Magnetic moments of Li8FeO5F (P63)

The starting structure is Materials Project mp-776549.

VASP relaxed the atoms and the lattice in PBE+U, with PBE PAW potentials (Li_sv, O, F, Fe_pv), a 520 eV cutoff, Gaussian smearing of 0.05 eV, U = 5.3 eV on Fe d and 5×5×2 k-points along the computed cell's own vectors. r2SCAN was run once at that geometry, with no U, from the same starting spins. The spins are collinear and spin–orbit coupling is left out, so no moment has an orbital part. An atom's moment is the part within a sphere round it, so the atoms' moments needn't add up to the cell's. In a test, such moments on V to Ni lay typically 0.2 to 0.4 μB from measured ordered moments. In a test, a search of spin orders like the one below ended with antiparallel spins for three in four known antiferromagnets, and with parallel ones for seven in eight ferromagnets.

Computing times, on virtual CPUs of a shared server
Method | k-points | Work | Runs | Total CPU time
PBE+U (VASP) | 5×5×2 | 1 cell of 30 atoms, relaxed | 5 | 85 min
r2SCAN (VASP) | 5×5×2 | 1 cell of 30 atoms, fixed geometry | 1 | 67 min
A total includes any relaxation, mostly from another method's geometry, and further runs for band edges, spin states, other properties or references, whose cells and meshes can differ.

The PBE+U formation energy is against the pure elements, each relaxed by the same method but with no U on Fe. It includes the fitted corrections of Wang et al. (2021) that the Materials Project uses: −0.687 eV for each O, −0.462 eV for each F and −2.256 eV for each Fe. In a test on known compounds, such values lay typically 0.05 eV per atom from measured enthalpies, and over 0.18 in one case of ten. It doesn't show whether the crystal is stable against other compounds.

The crystal is hexagonal (P63). Its 30-atom cell in fractional coordinates:
a, b, c = 5.597, 5.597, 10.882 Å; α, β, γ = 90°, 90°, 120°
Li 0.6854 0.7165 0.2763
Li 0.6223 0.606 0.6226
Li 0.3777 0.394 0.1226
Li 0.3146 0.2835 0.7763
Li 0.6667 0.3333 0.9199
Li 0.6667 0.3333 0.43
Li 0.2835 0.9689 0.2763
Li 0.394 0.0163 0.6226
Li 0.606 0.9837 0.1226
Li 0.9689 0.6854 0.7763
Li 0.7165 0.0311 0.7763
Li 0.0163 0.6223 0.1226
Li 0.3333 0.6667 0.4199
Li 0.3333 0.6667 0.93
Li 0.9837 0.3777 0.6226
Li 0.0311 0.3146 0.2763
O 0.676 0.6745 0.4499
O 0.324 0.3255 0.9499
O 0.6667 0.3333 0.7134
O 0 0 0.6762
O 0 0 0.1762
O 0.3255 0.0016 0.4499
O 0.0016 0.676 0.9499
O 0.6745 0.9984 0.9499
O 0.3333 0.6667 0.2134
O 0.9984 0.324 0.4499
F 0.6667 0.3333 0.205
F 0.3333 0.6667 0.705
Fe 0 0 0.9947
Fe 0 0 0.4947

Spin moments in μB, in the same order of atoms:
PBE+U: 0.00 0.00 0.00 0.00 0.00 0.00 0.00 0.00 0.00 0.00 0.00 0.00 0.00 0.00 0.00 0.00 −0.15 0.15 0.00 −0.12 0.12 −0.15 0.15 0.15 0.00 −0.15 0.00 0.00 4.17 −4.17
r2SCAN: 0.00 0.00 0.00 0.00 0.00 0.00 0.00 0.00 0.00 0.00 0.00 0.00 0.00 0.00 0.00 0.00 −0.20 0.20 0.00 −0.17 0.17 −0.20 0.20 0.20 0.00 −0.20 0.00 0.00 3.96 −3.96

Net spin moment of the 30-atom cell: PBE+U gives 0.00 μB, r2SCAN gives 0.00 μB
Formation energy: PBE+U gives −2.199 eV/atom
Volume: PBE+U gives 9.84 Å³ per atom

In PBE+U the state given has antiparallel spins that cancel, and a gap at the computed k-points. Its spins started with sizes of 5 μB on Fe. The crystal was first relaxed from a start with parallel spins, and one other pattern of signs was then tried at that geometry. That lay 3 meV per atom of Fe below the first state, so it was relaxed in its turn and is the one given. The first had parallel spins, with a net moment of 10.00 μB for this cell. So small a difference leaves the true order open. The relaxation kept the symmetry of the atoms and their starting spins. Any distortions of under 0.02 Å were then averaged out.